Computed properties of HfGe3Si2N8 (Pm)

This crystal was modelled from SnGe3Si2N8 (Pm; itself made from Si3N4 by substitution) by replacing Sn by Hf.

We optimised the atoms and lattice with plane-wave PBE in VASP, keeping the symmetry. We then ran the hybrid HSE06@PBE (GPAW) on the result. For comparison we relaxed it with the machine-learned potential MACE-MPA-0.

Computing times, on virtual CPUs of a shared server
Method | k-points | One run
PBE (VASP) | 4×8×4 | not given
mBJ (VASP) | 4×8×4 | not given
HSE06@PBE (GPAW) | 2×5×2 | 2.8 min on 4 CPUs
MACE-MPA-0 | n/a | under 1 s on 1 CPU
One run is the wall time to compute the 14-atom cell from scratch, at fixed geometry with those k-points, plus any analysis of its bands, orbitals and charges, which differs between methods.

The crystal is monoclinic, Pm (No. 6), with a = 8.046 Å, b = 3.097 Å, c = 8.062 Å, β = 117.9°. Its sites are N 1a (0.645, 0, 0.309), 1b (0.341, 1/2, 0.670), 1a (0.651, 0, 0.708), 1b (0.995, 1/2, 0.687), 1b (0.701, 1/2, 0.015), 1a (0.307, 0, 0.983), 1b (0.334, 1/2, 0.293), 1a (0.024, 0, 0.341); Si 1b (0.586, 1/2, 0.768), 1a (0.404, 0, 0.227); Ge 1b (0.248, 1/2, 0.840), 1a (0.762, 0, 0.159), 1b (0.177, 1/2, 0.410); Hf 1a (0.826, 0, 0.590). Hf has 4 N at 1.96 to 2.04 Å; Si has 4 N at 1.73 to 1.81 Å; Ge has 4 N at 1.82 to 1.93 Å.

Property | Method and value
Band gap (eV) | PBE gives 2.22, HSE06@PBE gives 3.56
Formation energy (eV/atom) | PBE gives −0.568, MACE-MPA-0 gives −0.639
Volume per atom (Å³) | PBE gives 12.68, MACE-MPA-0 gives 12.62
Bulk modulus (GPa) | MACE-MPA-0 gives 168
Harmonic-mean electron mass (m_e) | PBE gives 0.336

In PBE the gap is indirect; the valence edge is mainly N p; the conduction edge is mainly N s and Ge s.

At 0 K, MACE-MPA-0 finds no imaginary vibration in a supercell of 56 atoms.